Relaxed structures: ErSi2

A uniaxial stress strained ErSi2 along [0001]. Positive strain is tensile. The atoms and the rest of the lattice relaxed, so that the only stress is the imposed one.

ErSi2 (P6/mmm), -2% uniaxial strain along [0001], spin-polarized, relaxed in PBEsol (VASP):
{"group": "P6/mmm", "cell": {"a": 4.037, "c": 3.727}, "sites": [["Er", "1a", 0, 0, 0], ["Si", "2d", "1/3", "2/3", 0.5]]}

ErSi2 (P6/mmm), -1% uniaxial strain along [0001], spin-polarized, relaxed in PBEsol (VASP):
{"group": "P6/mmm", "cell": {"a": 4.031, "c": 3.765}, "sites": [["Er", "1a", 0, 0, 0], ["Si", "2d", "1/3", "2/3", 0.5]]}

ErSi2 (P6/mmm), +1% uniaxial strain along [0001], spin-polarized, relaxed in PBEsol (VASP):
{"group": "P6/mmm", "cell": {"a": 4.006, "c": 3.841}, "sites": [["Er", "1a", 0, 0, 0], ["Si", "2d", "1/3", "2/3", 0.5]]}

ErSi2 (P6/mmm), +2% uniaxial strain along [0001], spin-polarized, relaxed in PBEsol (VASP):
{"group": "P6/mmm", "cell": {"a": 3.999, "c": 3.879}, "sites": [["Er", "1a", 0, 0, 0], ["Si", "2d", "1/3", "2/3", 0.5]]}

ErSi2 (P6/mmm), +2% uniaxial strain along [0001], other dimensions held, spin-polarized, relaxed in PBEsol (VASP):
{"group": "P6/mmm", "cell": {"a": 4.025, "c": 3.879}, "sites": [["Er", "1a", 0, 0, 0], ["Si", "2d", "1/3", "2/3", 0.5]]}
